Crystal record: CsRb2CoF6 (P-1)

The starting structure is Materials Project mp-1111397.

Method
VASP relaxed the atoms and the lattice in PBE+U, with PBE PAW potentials (F, Co, Rb_sv, Cs_sv), a 520 eV cutoff, Gaussian smearing of 0.05 eV, U = 3.32 eV on Co d and 4×4×4 k-points along the computed cell's own vectors. r2SCAN was run once at that geometry, with no U, from the same starting spins. The spins are collinear and spin–orbit coupling is left out, so no moment has an orbital part. An atom's moment is the part within a sphere round it, so the atoms' moments needn't add up to the cell's. In a test, such moments on V to Ni lay typically 0.2 to 0.4 μB from measured ordered moments. In a test, a search of spin orders like the one below ended with antiparallel spins for three in four known antiferromagnets, and with parallel ones for seven in eight ferromagnets.

Computing times, on virtual CPUs of a shared Intel Xeon server
Method | k-points | Work | Runs | Total CPU time
PBE+U (VASP) | 4×4×4 | 1 cell of 10 atoms, relaxed | 40 | 14 h
r2SCAN (VASP) | 4×4×4 | 1 cell of 10 atoms, fixed geometry | 1 | 90 min
A total includes any relaxation, mostly from another method's geometry, and further runs for band edges, spin states, other properties or references, whose cells and meshes can differ.

The PBE+U formation energy is against the pure elements, each relaxed by the same method but with no U on Co. It includes the fitted corrections of Wang et al. (2021) that the Materials Project uses: −0.462 eV for each F and −1.638 eV for each Co. In a test on known compounds, such values lay typically 0.05 eV per atom from measured enthalpies, and over 0.18 in one case of ten. It doesn't show whether the crystal is stable against other compounds.

Results
Net spin moment of the 10-atom cell: PBE+U gives 4.00 μB, r2SCAN gives 4.00 μB
Formation energy: PBE+U gives −2.737 eV/atom
Volume: PBE+U gives 20.50 Å³ per atom

In PBE+U the state given has parallel spins, and a gap at the computed k-points. Its spins started with sizes of 4 μB on Co. The crystal was first relaxed from a start with parallel spins, and two other patterns of signs were then tried at that geometry. The first state was taken further. The nearest other had antiparallel spins that cancel, and lay within 1 meV per atom of Co of it, above or below. So small a difference leaves the true order open. The same was done from low starting moments on Co, which ended 55 meV per atom higher, with no moment on Co. While the symmetry was kept, the lowest of these states had partly filled d levels and no gap. So it was relaxed again with no symmetry, which lets the d orbitals fill otherwise. That lowered it by 123 meV per atom, and gave the structure and values here. The orders weren't compared again. Any distortions of under 0.02 Å were then averaged out. The crystal started in the space group Fm-3m and ended in P-1. That change may belong to this one state at 0 K, and need not be seen in a sample.

Structure
The crystal is triclinic (P-1). Its 10-atom cell in extended XYZ format, in Å:
10
Lattice="0.2365 4.5226 4.6288 4.7406 0.0802 4.7852 4.8744 4.8127 -0.0536" pbc="T T T"
F 4.473 4.269 1.8
F 7.735 5.341 4.443
F 5.392 5.119 7.541
F 5.128 1.835 5.364
F 4.737 7.553 3.977
F 2.13 4.047 4.898
Co 0.243 4.509 4.619
Rb 2.412 2.447 2.503
Rb 7.453 6.942 6.839
Cs 4.933 4.694 4.671

Spin moments in μB, in the same order of atoms:
PBE+U: 0.09 0.10 0.09 0.13 0.13 0.10 3.27 0.00 0.00 0.01
r2SCAN: 0.10 0.10 0.10 0.14 0.14 0.10 3.24 0.00 0.00 0.01